Relaxed structures: Y2SSeH2

Films of Y2SSeH2 with (11-20) faces were cut to different thicknesses. Each has the bulk's composition, and bare surfaces. The in-plane lattice was held at the bulk's, and all atoms relaxed.

Y2SSeH2 (P-3m1), relaxed in PBEsol:
{"group": "P-3m1", "cell": {"a": 3.76, "c": 7.505}, "sites": [["H", "2d", "1/3", "2/3", 0.7447], ["S", "1b", 0, 0, 0.5], ["Se", "1a", 0, 0, 0], ["Y", "2d", "1/3", "2/3", 0.2593]]}

Y2SSeH2 (P-3m1), relaxed in r2SCAN+rVV10:
{"group": "P-3m1", "cell": {"a": 3.791, "c": 7.604}, "sites": [["H", "2d", "1/3", "2/3", 0.7441], ["S", "1b", 0, 0, 0.5], ["Se", "1a", 0, 0, 0], ["Y", "2d", "1/3", "2/3", 0.2588]]}

The (11-20) surface of Y2SSeH2 (P-3m1), 3.8 Å film, relaxed in HSE06:
12
Lattice="7.5974 0 0 0 6.5695 0 0 0 14.8772" pbc="T T F"
H 1.871 0.551 6.206
Se 0 3.285 6.185
H 5.726 6.019 6.206
S 3.799 3.285 6.406
Y 5.668 1.424 7.001
Y 1.93 5.146 7.001
Y 1.93 1.861 7.876
Y 5.668 4.708 7.876
S 3.799 0 8.471
Se 0 0 8.692
H 5.726 2.734 8.672
H 1.871 3.836 8.672

The (11-20) surface of Y2SSeH2 (P-3m1), 3.8 Å film, relaxed in PBEsol:
12
Lattice="7.5052 0 0 0 6.5122 0 0 0 14.8772" pbc="T T F"
H 1.868 0.627 6.223
Se 0 3.256 6.218
H 5.637 5.885 6.223
S 3.753 3.256 6.41
Y 5.591 1.381 6.955
Y 1.914 5.131 6.955
Y 1.914 1.875 7.923
Y 5.591 4.637 7.923
S 3.753 0 8.467
Se 0 0 8.659
H 5.637 2.629 8.654
H 1.868 3.883 8.654

The (11-20) surface of Y2SSeH2 (P-3m1), 3.8 Å film, relaxed in r2SCAN:
12
Lattice="7.6347 0 0 0 6.5882 0 0 0 14.8772" pbc="T T F"
H 1.885 0.543 6.202
Se 0 3.294 6.192
H 5.75 6.045 6.202
S 3.817 3.294 6.406
Y 5.695 1.434 7.005
Y 1.94 5.154 7.005
Y 1.94 1.86 7.873
Y 5.695 4.728 7.873
S 3.817 0 8.471
Se 0 0 8.685
H 5.75 2.751 8.675
H 1.885 3.837 8.675

The (11-20) surface of Y2SSeH2 (P-3m1), 3.8 Å film, relaxed in r2SCAN+rVV10:
12
Lattice="7.6039 0 0 0 6.5669 0 0 0 14.8772" pbc="T T F"
H 1.883 0.558 6.2
Se 0 3.283 6.195
H 5.721 6.009 6.2
S 3.802 3.283 6.399
Y 5.67 1.421 6.996
Y 1.933 5.146 6.996
Y 1.933 1.863 7.881
Y 5.67 4.704 7.881
S 3.802 0 8.478
Se 0 0 8.682
H 5.721 2.725 8.677
H 1.883 3.841 8.677

The (11-20) surface of Y2SSeH2 (P-3m1), 5.6 Å film, relaxed in HSE06:
18
Lattice="7.5974 0 0 0 6.5695 0 0 0 16.7543" pbc="T T F"
H 2.032 0.716 6.224
H 5.565 5.853 6.224
Se 0 3.285 6.366
S 3.799 3.285 6.528
Y 5.605 1.328 6.604
Y 1.993 5.242 6.604
Se 0 0 8.377
S 3.799 0 8.377
Y 1.96 2.083 8.377
H 5.702 2.293 8.377
H 1.895 4.276 8.377
Y 5.637 4.487 8.377
Y 5.605 1.328 10.151
S 3.799 3.285 10.227
Y 1.993 5.242 10.151
Se 0 3.285 10.389
H 2.032 0.716 10.53
H 5.565 5.853 10.53

The (11-20) surface of Y2SSeH2 (P-3m1), 5.6 Å film, relaxed in PBEsol:
18
Lattice="7.5052 0 0 0 6.5122 0 0 0 16.7543" pbc="T T F"
H 2.007 0.775 6.316
H 5.498 5.737 6.316
Se 0 3.256 6.381
S 3.753 3.256 6.537
Y 5.533 1.302 6.623
Y 1.972 5.211 6.623
Se 0 0 8.377
S 3.753 0 8.377
Y 1.939 2.057 8.377
H 5.641 2.277 8.377
H 1.864 4.235 8.377
Y 5.567 4.455 8.377
Y 5.533 1.302 10.131
Y 1.972 5.211 10.131
S 3.753 3.256 10.218
H 2.007 0.775 10.438
Se 0 3.256 10.373
H 5.498 5.737 10.438

The (11-20) surface of Y2SSeH2 (P-3m1), 5.6 Å film, relaxed in r2SCAN:
18
Lattice="7.6347 0 0 0 6.5882 0 0 0 16.7543" pbc="T T F"
H 2.041 0.711 6.22
H 5.594 5.878 6.22
Se 0 3.294 6.36
S 3.817 3.294 6.522
Y 5.634 1.336 6.6
Y 2.001 5.253 6.6
Se 0 0 8.377
S 3.817 0 8.377
Y 1.97 2.085 8.377
H 5.729 2.301 8.377
H 1.906 4.287 8.377
Y 5.665 4.503 8.377
Y 5.634 1.336 10.154
S 3.817 3.294 10.232
Y 2.001 5.253 10.154
Se 0 3.294 10.395
H 2.041 0.711 10.535
H 5.594 5.878 10.535

The (11-20) surface of Y2SSeH2 (P-3m1), 5.6 Å film, relaxed in r2SCAN+rVV10:
18
Lattice="7.6039 0 0 0 6.5669 0 0 0 16.7543" pbc="T T F"
H 2.036 0.724 6.221
H 5.568 5.843 6.221
Se 0 3.283 6.366
S 3.802 3.283 6.525
Y 5.61 1.325 6.601
Y 1.994 5.242 6.601
Se 0 0 8.377
S 3.802 0 8.377
Y 1.961 2.083 8.377
H 5.706 2.289 8.377
H 1.898 4.278 8.377
Y 5.643 4.484 8.377
Y 5.61 1.325 10.153
S 3.802 3.283 10.23
Y 1.994 5.242 10.153
Se 0 3.283 10.389
H 2.036 0.724 10.533
H 5.568 5.843 10.533

The (11-20) surface of Y2SSeH2 (P-3m1), 7.5 Å film, relaxed in HSE06:
24
Lattice="7.5974 0 0 0 6.5695 0 0 0 18.6315" pbc="T T F"
H 2.04 0.765 6.296
Se 0 3.285 6.291
H 5.557 5.805 6.296
S 3.799 3.285 6.444
Y 5.606 1.288 6.717
Y 1.992 5.282 6.717
Y 1.959 2.097 8.165
Y 5.639 4.473 8.165
Se 0 0 8.387
S 3.799 0 8.444
H 5.681 2.262 8.498
H 1.917 4.307 8.498
H 1.917 1.023 10.134
H 5.681 5.547 10.134
Se 0 3.285 10.245
S 3.799 3.285 10.187
Y 5.639 1.188 10.467
Y 1.959 5.382 10.467
Y 1.992 1.997 11.914
Y 5.606 4.573 11.914
S 3.799 0 12.188
Se 0 0 12.341
H 5.557 2.52 12.335
H 2.04 4.049 12.335

The (11-20) surface of Y2SSeH2 (P-3m1), 7.5 Å film, relaxed in PBEsol:
24
Lattice="7.5052 0 0 0 6.5122 0 0 0 18.6315" pbc="T T F"
H 2.035 0.797 6.335
Se 0 3.256 6.32
H 5.47 5.715 6.335
S 3.753 3.256 6.467
Y 5.528 1.268 6.729
Y 1.977 5.245 6.729
Y 1.936 2.089 8.19
Y 5.569 4.423 8.19
Se 0 0 8.399
S 3.753 0 8.468
H 5.617 2.236 8.505
H 1.888 4.276 8.505
H 1.888 1.02 10.127
H 5.617 5.492 10.127
Se 0 3.256 10.233
S 3.753 3.256 10.164
Y 5.569 1.167 10.441
Y 1.936 5.346 10.441
Y 1.977 1.988 11.903
Y 5.528 4.524 11.903
S 3.753 0 12.165
Se 0 0 12.311
H 5.47 2.459 12.296
H 2.035 4.054 12.296

The (11-20) surface of Y2SSeH2 (P-3m1), 7.5 Å film, relaxed in r2SCAN:
24
Lattice="7.6347 0 0 0 6.5882 0 0 0 18.6315" pbc="T T F"
H 2.051 0.762 6.292
Se 0 3.294 6.286
H 5.584 5.826 6.292
S 3.817 3.294 6.439
Y 5.634 1.294 6.71
Y 2.001 5.294 6.71
Y 1.968 2.101 8.162
Y 5.667 4.487 8.162
Se 0 0 8.378
S 3.817 0 8.439
H 5.708 2.268 8.493
H 1.927 4.32 8.493
H 1.927 1.026 10.138
H 5.708 5.562 10.138
S 3.817 3.294 10.192
Se 0 3.294 10.254
Y 5.667 1.193 10.47
Y 1.968 5.395 10.47
Y 2.001 2 11.921
Y 5.634 4.588 11.921
S 3.817 0 12.192
Se 0 0 12.345
H 5.584 2.532 12.339
H 2.051 4.056 12.339

The (11-20) surface of Y2SSeH2 (P-3m1), 7.5 Å film, relaxed in r2SCAN+rVV10:
24
Lattice="7.6039 0 0 0 6.5669 0 0 0 18.6315" pbc="T T F"
H 2.048 0.77 6.292
Se 0 3.283 6.293
H 5.556 5.797 6.292
S 3.802 3.283 6.444
Y 5.61 1.286 6.71
Y 1.994 5.281 6.71
Y 1.959 2.099 8.171
Y 5.644 4.468 8.171
Se 0 0 8.384
S 3.802 0 8.448
H 5.686 2.257 8.493
H 1.918 4.309 8.493
H 1.918 1.026 10.138
H 5.686 5.541 10.138
Se 0 3.283 10.248
S 3.802 3.283 10.184
Y 5.644 1.184 10.461
Y 1.959 5.383 10.461
Y 1.994 1.997 11.921
Y 5.61 4.57 11.921
S 3.802 0 12.188
Se 0 0 12.338
H 5.556 2.514 12.339
H 2.048 4.053 12.339

The (11-20) surface of Y2SSeH2 (P-3m1), 9.4 Å film, relaxed in HSE06:
30
Lattice="7.5974 0 0 0 6.5695 0 0 0 20.5087" pbc="T T F"
H 2.067 0.752 6.262
Se 0 3.285 6.308
H 5.53 5.817 6.262
S 3.799 3.285 6.475
Y 5.596 1.303 6.64
Y 2.001 5.266 6.64
Se 0 0 8.319
Y 1.96 2.124 8.257
Y 5.638 4.446 8.257
S 3.799 0 8.406
H 5.673 2.247 8.43
H 1.925 4.323 8.43
H 1.918 1.069 10.254
Y 5.633 1.114 10.254
Se 0 3.285 10.254
S 3.799 3.285 10.254
Y 1.964 5.456 10.254
H 5.679 5.501 10.254
S 3.799 0 12.103
H 5.673 2.247 12.079
H 1.925 4.323 12.079
Se 0 0 12.189
Y 1.96 2.124 12.251
Y 5.638 4.446 12.251
Y 5.596 1.303 13.868
Y 2.001 5.266 13.868
S 3.799 3.285 14.034
H 2.067 0.752 14.247
Se 0 3.285 14.201
H 5.53 5.817 14.247

The (11-20) surface of Y2SSeH2 (P-3m1), 9.4 Å film, relaxed in PBEsol:
30
Lattice="7.5052 0 0 0 6.5122 0 0 0 20.5087" pbc="T T F"
H 2.055 0.795 6.331
Se 0 3.256 6.342
H 5.45 5.717 6.331
S 3.753 3.256 6.501
Y 5.52 1.281 6.669
Y 1.985 5.231 6.669
Se 0 0 8.34
Y 1.939 2.107 8.277
Y 5.566 4.405 8.277
S 3.753 0 8.431
H 5.608 2.229 8.445
H 1.897 4.283 8.445
H 1.89 1.069 10.254
Y 5.566 1.1 10.254
Se 0 3.256 10.254
S 3.753 3.256 10.254
Y 1.939 5.412 10.254
H 5.615 5.444 10.254
S 3.753 0 12.077
H 5.608 2.229 12.064
H 1.897 4.283 12.064
Se 0 0 12.169
Y 1.939 2.107 12.231
Y 5.566 4.405 12.231
Y 5.52 1.281 13.84
Y 1.985 5.231 13.84
S 3.753 3.256 14.008
H 2.055 0.795 14.177
Se 0 3.256 14.167
H 5.45 5.717 14.177

The (11-20) surface of Y2SSeH2 (P-3m1), 9.4 Å film, relaxed in r2SCAN:
30
Lattice="7.6347 0 0 0 6.5882 0 0 0 20.5087" pbc="T T F"
H 2.078 0.748 6.253
Se 0 3.294 6.299
H 5.557 5.84 6.253
S 3.817 3.294 6.466
Y 5.625 1.31 6.631
Y 2.01 5.279 6.631
Se 0 0 8.31
Y 1.969 2.128 8.251
Y 5.666 4.46 8.251
S 3.817 0 8.401
H 5.699 2.253 8.424
H 1.935 4.335 8.424
H 1.927 1.07 10.254
Y 5.662 1.118 10.254
Se 0 3.294 10.254
S 3.817 3.294 10.254
Y 1.972 5.47 10.254
H 5.707 5.518 10.254
S 3.817 0 12.108
H 5.699 2.253 12.085
H 1.935 4.335 12.085
Se 0 0 12.199
Y 1.969 2.128 12.258
Y 5.666 4.46 12.258
Y 5.625 1.31 13.878
Y 2.01 5.279 13.878
S 3.817 3.294 14.043
Se 0 3.294 14.21
H 2.078 0.748 14.255
H 5.557 5.84 14.255

The (11-20) surface of Y2SSeH2 (P-3m1), 9.4 Å film, relaxed in r2SCAN+rVV10:
30
Lattice="7.6039 0 0 0 6.5669 0 0 0 20.5087" pbc="T T F"
H 2.074 0.758 6.256
Se 0 3.283 6.308
H 5.53 5.809 6.256
S 3.802 3.283 6.474
Y 5.6 1.301 6.636
Y 2.003 5.266 6.636
Se 0 0 8.318
Y 1.96 2.124 8.258
Y 5.643 4.443 8.258
S 3.802 0 8.408
H 5.677 2.244 8.427
H 1.927 4.323 8.427
H 1.919 1.07 10.254
Y 5.64 1.113 10.254
Se 0 3.283 10.254
S 3.802 3.283 10.254
Y 1.964 5.454 10.254
H 5.685 5.497 10.254
S 3.802 0 12.101
H 5.677 2.244 12.081
H 1.927 4.323 12.081
Se 0 0 12.19
Y 1.96 2.124 12.25
Y 5.643 4.443 12.25
Y 5.6 1.301 13.873
Y 2.003 5.266 13.873
S 3.802 3.283 14.035
Se 0 3.283 14.2
H 2.074 0.758 14.252
H 5.53 5.809 14.252
